Relaxed structures: Li2MnFeO4

A uniaxial stress strained Li2MnFeO4 along [110]. Positive strain is tensile. The atoms and the rest of the lattice relaxed, so that the only stress is the imposed one.

Li2MnFeO4 (I-4m2), spin-polarized, unstable to distortion according to a learned potential, relaxed in PBE (VASP):
{"group": "I-4m2", "cell": {"a": 4.075, "c": 8.627}, "sites": [["Fe", "2c", 0, 0.5, 0.25], ["Li", "2b", 0, 0, 0.5], ["Li", "2d", 0, 0.5, 0.75], ["Mn", "2a", 0, 0, 0], ["O", "4e", 0, 0, 0.2249], ["O", "4f", 0, 0.5, 0.0088]]}

Li2MnFeO4 (I-4m2), -2% uniaxial strain along [110], spin-polarized, relaxed in PBE (VASP):
{"group": "F222", "cell": {"a": 5.648, "b": 5.771, "c": 8.694}, "sites": [["Fe", "4c", 0.25, 0.25, 0.25], ["Li", "4b", 0, 0, 0.5], ["Li", "4d", 0.25, 0.25, 0.75], ["Mn", "4a", 0, 0, 0], ["O", "8g", 0, 0, 0.2246], ["O", "8h", 0.25, 0.25, 0.0083]]}

Li2MnFeO4 (I-4m2), -1% uniaxial strain along [110], spin-polarized, relaxed in PBE (VASP):
{"group": "F222", "cell": {"a": 5.706, "b": 5.767, "c": 8.661}, "sites": [["Fe", "4c", 0.25, 0.25, 0.25], ["Li", "4b", 0, 0, 0.5], ["Li", "4d", 0.25, 0.25, 0.75], ["Mn", "4a", 0, 0, 0], ["O", "8g", 0, 0, 0.2247], ["O", "8h", 0.25, 0.25, 0.0086]]}

Li2MnFeO4 (I-4m2), +1% uniaxial strain along [110], spin-polarized, relaxed in PBE (VASP):
{"group": "F222", "cell": {"a": 5.761, "b": 5.821, "c": 8.593}, "sites": [["Fe", "4d", 0.25, 0.25, 0.75], ["Li", "4b", 0, 0, 0.5], ["Li", "4c", 0.25, 0.25, 0.25], ["Mn", "4a", 0, 0, 0], ["O", "8g", 0, 0, 0.225], ["O", "8h", 0.25, 0.25, 0.5091]]}

Li2MnFeO4 (I-4m2), +2% uniaxial strain along [110], spin-polarized, relaxed in PBE (VASP):
{"group": "F222", "cell": {"a": 5.76, "b": 5.879, "c": 8.558}, "sites": [["Fe", "4d", 0.25, 0.25, 0.75], ["Li", "4b", 0, 0, 0.5], ["Li", "4c", 0.25, 0.25, 0.25], ["Mn", "4a", 0, 0, 0], ["O", "8g", 0, 0, 0.2252], ["O", "8h", 0.25, 0.25, 0.5093]]}

Li2MnFeO4 (I-4m2), +2% uniaxial strain along [110], other dimensions held, spin-polarized, relaxed in PBE (VASP):
{"group": "F222", "cell": {"a": 5.763, "b": 5.879, "c": 8.627}, "sites": [["Fe", "4d", 0.25, 0.25, 0.75], ["Li", "4b", 0, 0, 0.5], ["Li", "4c", 0.25, 0.25, 0.25], ["Mn", "4a", 0, 0, 0], ["O", "8g", 0, 0, 0.2237], ["O", "8h", 0.25, 0.25, 0.5105]]}
